Relaxed structures from a DFT study of interstitial O in Si3N4 (P63/m); neutral

They can include metastable forms, forms that only their symmetry keeps from distorting, and reference structures, such as a clean host or a free molecule. Many lattices were held, and may come from another functional.

A supercell with the defect (48 N, 1 O and 36 Si atoms), relaxed in r2SCAN:
85
Lattice="3.8027 -6.5864 5.8111 -7.6053 0 5.8111 -3.8027 -6.5864 -5.8111" pbc="T T T"
N -2.78 -8.738 -2.186
N -6.188 -6.385 -2.177
N -2.439 -4.598 -2.181
N -1.017 -10.99 -0.727
Si -3.582 -9.235 -0.738
N -5.178 -8.554 -0.727
N -9.013 -6.802 -0.727
N -1.405 -6.786 -0.738
Si -6.215 -5.443 -0.723
Si -1.593 -5.062 -0.733
N -4.836 -4.39 -0.727
N -1.392 -1.978 -0.732
Si -0.214 -10.496 0.725
N -7.614 -8.783 0.72
N 0 -8.787 0.717
N -2.785 -8.733 0.728
Si -6.026 -8.11 0.721
Si -8.991 -7.741 0.727
Si -1.356 -7.726 0.721
N -6.188 -6.385 0.73
N -2.428 -4.617 0.721
Si -4.012 -3.915 0.731
N -3.796 -2.206 0.745
Si -2.209 -1.521 0.726
Si -3.645 -9.304 2.108
N -1.255 -6.75 2.126
Si -2.407 -12.028 2.179
Si -5.407 -11.675 2.184
N -3.805 -11.005 2.174
N -1.035 -10.969 2.186
N -5.208 -8.598 2.168
N -9.009 -6.785 2.175
Si -6.223 -5.433 2.184
Si 1.385 -5.429 2.176
Si -9.201 -5.061 2.181
Si -1.565 -5.05 2.163
N -7.606 -4.385 2.177
N -4.818 -4.418 2.183
N 0.019 -4.368 2.175
Si -7.405 -2.664 2.194
Si 0.216 -2.658 2.178
N -1.374 -1.97 2.18
N -6.235 -11.215 3.634
Si -7.816 -10.496 3.631
Si -0.219 -10.46 3.634
N -7.603 -8.781 3.627
N -2.874 -8.793 3.634
N -0.058 -8.741 3.636
Si -6.01 -8.109 3.632
Si 1.554 -8.099 3.636
Si -8.975 -7.733 3.626
Si -1.433 -7.605 3.634
O -3.208 -7.311 3.634
N -6.211 -6.387 3.631
N 1.426 -6.369 3.632
N -2.401 -4.625 3.633
Si -3.996 -3.931 3.632
N -6.593 -2.174 3.639
N -3.798 -2.209 3.635
Si -2.212 -1.526 3.63
Si -5.181 -1.171 3.639
Si -5.41 -11.673 5.087
N -3.808 -11.005 5.093
N -5.208 -8.597 5.097
N -1.255 -6.753 5.144
Si -6.218 -5.433 5.081
Si 1.385 -5.428 5.086
Si -1.564 -5.05 5.101
N -7.604 -4.391 5.084
N -4.816 -4.414 5.081
N 0.02 -4.361 5.093
Si -7.407 -2.672 5.086
Si -3.648 -9.305 5.157
N -6.24 -11.216 6.539
N -2.79 -8.746 6.544
Si -6.023 -8.103 6.545
Si -1.357 -7.74 6.545
N -6.173 -6.379 6.532
N 1.441 -6.38 6.54
N -2.426 -4.618 6.543
Si -4.012 -3.915 6.535
N -6.596 -2.161 6.532
N -5.196 -8.561 8
N -1.408 -6.806 8.004
N -4.817 -4.407 7.988

A supercell with the defect (120 N, 1 O and 90 Si atoms), relaxed in r2SCAN:
211
Lattice="0 -13.1728 0 -11.408 -6.5864 0 0 0 -14.5277" pbc="T T T"
N -10.037 -17.798 -13.8
N -6.586 -15.334 -13.799
Si -9.829 -14.691 -13.793
Si -5.156 -14.321 -13.794
N -9.999 -12.968 -13.802
N -2.368 -12.964 -13.796
N -6.225 -11.197 -13.796
Si -7.813 -10.503 -13.802
Si -0.211 -10.497 -13.8
N -10.397 -8.762 -13.803
N -7.606 -8.785 -13.8
N -0.007 -8.78 -13.793
N -2.787 -8.748 -13.798
Si -6.014 -8.111 -13.799
Si -8.99 -7.75 -13.8
Si -1.384 -7.734 -13.799
N -6.189 -6.384 -13.798
N -2.434 -4.624 -13.801
Si -4.014 -3.912 -13.798
N -3.795 -2.204 -13.783
Si -2.207 -1.517 -13.8
N -7.604 -17.559 -12.352
Si -9.197 -18.242 -12.348
Si -7.393 -15.84 -12.338
N -8.981 -15.141 -12.346
N -5.209 -13.379 -12.338
Si -10.026 -12.017 -12.349
Si -2.414 -12.017 -12.347
Si -5.39 -11.654 -12.345
N -8.622 -10.999 -12.349
N -3.798 -10.978 -12.348
N -1.016 -10.991 -12.345
Si -11.199 -9.262 -12.348
Si -3.591 -9.26 -12.348
N -5.178 -8.558 -12.346
N -9.012 -6.794 -12.349
N -1.407 -6.789 -12.345
Si -6.223 -5.431 -12.347
Si -1.592 -5.067 -12.348
N -4.823 -4.411 -12.346
N 0 -4.391 -12.349
N -1.374 -1.972 -12.346
N -10.031 -17.79 -10.896
N -11.406 -15.366 -10.893
N -6.584 -15.346 -10.891
Si -9.817 -14.689 -10.893
Si -5.18 -14.327 -10.891
N -9.997 -12.965 -10.895
N -2.388 -12.967 -10.894
N -6.228 -11.202 -10.894
Si -7.814 -10.499 -10.896
Si -0.208 -10.496 -10.894
N -10.388 -8.763 -10.896
N -7.605 -8.783 -10.895
N -2.784 -8.76 -10.895
Si -6.013 -8.106 -10.895
Si -8.986 -7.743 -10.895
Si -1.381 -7.74 -10.895
N -6.198 -6.381 -10.895
N -2.428 -4.616 -10.895
Si -4.012 -3.911 -10.895
N -3.801 -2.196 -10.891
Si -2.209 -1.519 -10.895
Si -9.197 -18.242 -9.443
Si -7.396 -15.848 -9.443
N -8.979 -15.141 -9.443
N -5.209 -13.376 -9.443
Si -10.025 -12.015 -9.443
Si -2.418 -12.017 -9.443
Si -5.392 -11.652 -9.443
N -8.622 -10.997 -9.443
N -3.8 -10.976 -9.443
N -1.016 -10.995 -9.443
Si -11.197 -9.26 -9.443
Si -3.591 -9.259 -9.443
N -5.176 -8.554 -9.443
N -9.015 -6.793 -9.443
N -1.409 -6.791 -9.443
Si -6.223 -5.431 -9.443
Si -1.591 -5.067 -9.443
N -7.605 -4.391 -9.443
N -4.821 -4.412 -9.443
N 0.001 -4.39 -9.443
N -1.373 -1.97 -9.443
N -10.031 -17.79 -7.99
N -11.406 -15.366 -7.992
N -6.584 -15.346 -7.995
Si -9.817 -14.689 -7.993
Si -5.18 -14.327 -7.995
N -9.997 -12.965 -7.99
N -2.388 -12.967 -7.991
N -6.228 -11.202 -7.991
Si -7.814 -10.499 -7.99
Si -0.208 -10.496 -7.991
N -10.388 -8.763 -7.99
N -7.605 -8.783 -7.99
N -2.784 -8.76 -7.99
Si -6.013 -8.106 -7.991
Si -8.986 -7.743 -7.99
Si -1.381 -7.74 -7.991
N -6.198 -6.381 -7.99
N -2.428 -4.616 -7.99
Si -4.012 -3.911 -7.991
N -3.801 -2.196 -7.994
Si -2.209 -1.519 -7.991
Si -9.197 -18.242 -6.537
N -7.604 -17.559 -6.534
Si -7.393 -15.84 -6.548
N -8.981 -15.141 -6.54
N -5.209 -13.379 -6.548
Si -10.026 -12.017 -6.537
Si -2.414 -12.017 -6.539
Si -5.39 -11.654 -6.541
N -8.622 -10.999 -6.537
N -3.798 -10.978 -6.538
N -1.016 -10.991 -6.541
Si -11.199 -9.262 -6.538
Si -3.591 -9.26 -6.538
N -5.178 -8.558 -6.539
N -9.012 -6.794 -6.536
N -1.407 -6.789 -6.54
Si -6.223 -5.431 -6.539
Si -1.592 -5.067 -6.537
N -4.823 -4.411 -6.539
N 0 -4.391 -6.537
N -1.374 -1.972 -6.54
N -10.037 -17.798 -5.085
N -6.586 -15.334 -5.087
Si -9.829 -14.691 -5.093
Si -5.157 -14.321 -5.091
N -9.999 -12.968 -5.084
N -2.368 -12.964 -5.09
N -6.225 -11.197 -5.089
Si -7.813 -10.503 -5.083
Si -0.211 -10.497 -5.086
N -10.397 -8.762 -5.082
N -7.606 -8.785 -5.085
N -0.007 -8.78 -5.092
N -2.787 -8.748 -5.088
Si -6.014 -8.111 -5.087
Si -8.99 -7.75 -5.086
Si -1.384 -7.734 -5.086
N -6.189 -6.384 -5.088
N -2.434 -4.624 -5.084
Si -4.014 -3.912 -5.087
N -3.795 -2.204 -5.102
Si -2.207 -1.517 -5.086
Si -7.45 -15.891 -3.704
N -5.06 -13.34 -3.688
Si -9.213 -18.263 -3.631
N -9.012 -15.182 -3.645
Si -10.027 -12.02 -3.629
Si -2.417 -12.015 -3.634
Si -5.366 -11.637 -3.647
N -8.619 -11.006 -3.63
N -3.783 -10.954 -3.636
N -1.015 -10.991 -3.633
Si -11.21 -9.259 -3.629
Si -3.585 -9.244 -3.631
N -5.177 -8.555 -3.633
N -9.016 -6.807 -3.63
N -1.408 -6.786 -3.632
Si -6.216 -5.444 -3.634
Si -1.597 -5.062 -3.629
N -7.611 -4.419 -3.638
N -4.838 -4.39 -3.629
N -0.002 -4.391 -3.631
N -1.392 -1.976 -3.626
N -10.038 -17.803 -2.179
N -6.679 -15.381 -2.179
N -3.861 -15.329 -2.179
Si -9.814 -14.694 -2.179
Si -5.237 -14.193 -2.179
O -7.012 -13.899 -2.179
N -10.014 -12.973 -2.179
N -2.375 -12.957 -2.179
N -6.204 -11.213 -2.179
Si -7.8 -10.521 -2.179
Si -0.211 -10.496 -2.179
N -10.397 -8.765 -2.179
N -7.602 -8.798 -2.179
N 0.001 -8.781 -2.179
N -2.783 -8.74 -2.179
Si -6.015 -8.114 -2.179
Si -8.987 -7.761 -2.179
Si -1.374 -7.734 -2.179
N -6.192 -6.387 -2.179
N -2.441 -4.6 -2.179
Si -4.023 -3.876 -2.179
Si -2.248 -1.513 -2.179
Si -9.213 -18.263 -0.726
Si -7.45 -15.891 -0.654
N -9.012 -15.182 -0.713
N -5.06 -13.34 -0.67
Si -10.027 -12.02 -0.729
Si -2.417 -12.015 -0.724
Si -5.366 -11.637 -0.71
N -8.619 -11.006 -0.727
N -3.783 -10.954 -0.722
N -1.015 -10.991 -0.725
Si -11.21 -9.259 -0.729
Si -3.585 -9.244 -0.727
N -5.177 -8.555 -0.725
N -9.016 -6.807 -0.728
N -1.408 -6.786 -0.726
Si -6.216 -5.444 -0.724
Si -1.597 -5.062 -0.729
N -7.611 -4.419 -0.719
N -4.838 -4.39 -0.729
N -0.002 -4.391 -0.727
N -1.392 -1.976 -0.732

A supercell with the defect (48 N, 1 O and 36 Si atoms), relaxed in HSE06:
85
Lattice="3.7991 -6.5802 5.8041 -7.5982 0 5.8041 -3.7991 -6.5802 -5.8041" pbc="T T T"
N -2.775 -8.73 -2.183
N -6.182 -6.382 -2.175
N -2.436 -4.593 -2.178
N -1.017 -10.982 -0.726
Si -3.576 -9.228 -0.737
N -5.17 -8.548 -0.726
N -9.003 -6.794 -0.726
N -1.403 -6.778 -0.737
Si -6.209 -5.44 -0.722
Si -1.591 -5.056 -0.732
N -4.832 -4.388 -0.726
N -1.389 -1.978 -0.732
Si -0.215 -10.486 0.724
N -7.606 -8.775 0.719
N 0.001 -8.78 0.716
N -2.78 -8.726 0.726
Si -6.019 -8.105 0.72
Si -8.98 -7.733 0.726
Si -1.353 -7.718 0.72
N -6.182 -6.381 0.73
N -2.426 -4.612 0.72
Si -4.009 -3.912 0.73
N -3.792 -2.204 0.743
Si -2.206 -1.522 0.725
Si -3.638 -9.297 2.106
N -1.254 -6.742 2.124
Si -2.405 -12.019 2.177
Si -5.401 -11.662 2.181
N -3.8 -10.996 2.171
N -1.034 -10.961 2.183
N -5.2 -8.591 2.165
N -9 -6.777 2.172
Si -6.218 -5.43 2.181
Si 1.382 -5.426 2.174
Si -9.192 -5.054 2.178
Si -1.563 -5.042 2.161
N -7.598 -4.381 2.174
N -4.814 -4.415 2.18
N 0.02 -4.363 2.173
Si -7.395 -2.663 2.192
Si 0.219 -2.656 2.175
N -1.371 -1.97 2.177
N -6.229 -11.203 3.63
Si -7.81 -10.487 3.626
Si -0.219 -10.45 3.63
N -7.595 -8.774 3.623
N -2.875 -8.775 3.629
N -0.058 -8.733 3.631
Si -6.002 -8.103 3.628
Si 1.553 -8.094 3.631
Si -8.964 -7.725 3.621
Si -1.427 -7.597 3.629
O -3.197 -7.322 3.63
N -6.204 -6.383 3.627
N 1.424 -6.366 3.628
N -2.399 -4.618 3.628
Si -3.994 -3.927 3.628
N -6.584 -2.172 3.635
N -3.794 -2.207 3.631
Si -2.208 -1.527 3.626
Si -5.174 -1.169 3.634
Si -5.405 -11.66 5.08
N -3.803 -10.996 5.087
N -5.2 -8.59 5.091
N -1.254 -6.745 5.138
Si -6.213 -5.43 5.075
Si 1.382 -5.425 5.08
Si -1.562 -5.043 5.094
N -7.596 -4.387 5.077
N -4.812 -4.411 5.075
N 0.021 -4.357 5.087
Si -7.397 -2.671 5.08
Si -3.641 -9.298 5.15
N -6.235 -11.204 6.531
N -2.785 -8.739 6.536
Si -6.016 -8.098 6.537
Si -1.354 -7.732 6.537
N -6.167 -6.375 6.524
N 1.44 -6.377 6.532
N -2.424 -4.612 6.535
Si -4.01 -3.911 6.528
N -6.588 -2.159 6.524
N -5.189 -8.554 7.99
N -1.406 -6.799 7.994
N -4.813 -4.405 7.979

A supercell with the defect (48 N, 1 O and 36 Si atoms), relaxed in PBEsol:
85
Lattice="3.8129 -6.6042 5.8211 -7.6259 0 5.8211 -3.8129 -6.6042 -5.8211" pbc="T T T"
N -2.775 -8.759 -2.19
N -6.206 -6.415 -2.181
N -2.453 -4.602 -2.185
N -1.033 -11.022 -0.728
Si -3.578 -9.262 -0.74
N -5.183 -8.588 -0.729
N -9.031 -6.81 -0.729
N -1.403 -6.794 -0.739
Si -6.239 -5.468 -0.724
Si -1.601 -5.064 -0.734
N -4.862 -4.402 -0.729
N -1.389 -1.995 -0.734
Si -0.227 -10.523 0.726
N -7.633 -8.807 0.722
N -2.78 -8.754 0.727
N 0.002 -8.811 0.718
Si -6.036 -8.144 0.722
Si -9.006 -7.752 0.728
Si -1.35 -7.738 0.721
N -6.207 -6.413 0.732
N -2.443 -4.623 0.722
Si -4.035 -3.924 0.732
N -3.805 -2.212 0.746
Si -2.209 -1.538 0.728
Si -3.64 -9.333 2.11
N -1.247 -6.757 2.13
Si -2.42 -12.072 2.183
Si -5.425 -11.696 2.188
N -3.815 -11.038 2.177
N -1.05 -10.998 2.19
N -5.213 -8.631 2.172
N -9.028 -6.792 2.178
Si -6.248 -5.457 2.187
Si 1.379 -5.455 2.18
Si -9.23 -5.063 2.184
Si -1.574 -5.052 2.167
N -7.626 -4.396 2.18
N -4.842 -4.431 2.186
N 0.019 -4.379 2.18
Si -7.412 -2.674 2.198
Si 0.231 -2.668 2.181
N -1.37 -1.987 2.184
N -6.26 -11.237 3.641
Si -7.85 -10.523 3.637
Si -0.23 -10.486 3.641
N -7.621 -8.805 3.633
N -2.876 -8.807 3.64
N -0.06 -8.764 3.642
Si -6.018 -8.142 3.638
Si 1.561 -8.134 3.642
Si -8.988 -7.744 3.632
Si -1.427 -7.617 3.64
O -3.212 -7.337 3.641
N -6.23 -6.415 3.637
N 1.429 -6.399 3.639
N -2.417 -4.634 3.639
Si -4.02 -3.941 3.638
N -6.599 -2.178 3.646
N -3.808 -2.216 3.642
Si -2.213 -1.543 3.636
Si -5.186 -1.166 3.645
Si -5.429 -11.693 5.095
N -3.818 -11.037 5.102
N -5.213 -8.63 5.105
Si -6.243 -5.458 5.09
Si 1.379 -5.454 5.095
Si -1.572 -5.053 5.11
N -7.624 -4.404 5.093
N -4.84 -4.427 5.09
N 0.021 -4.373 5.101
Si -7.414 -2.682 5.095
Si -3.643 -9.334 5.167
N -1.246 -6.76 5.154
N -6.19 -6.407 6.543
Si -4.036 -3.924 6.547
N -6.602 -2.164 6.543
N -6.266 -11.239 6.551
N -2.785 -8.767 6.557
Si -6.033 -8.137 6.556
Si -1.352 -7.752 6.557
N 1.446 -6.409 6.552
N -2.441 -4.623 6.554
N -5.203 -8.595 8.014
N -1.407 -6.815 8.019
N -4.843 -4.421 8.002
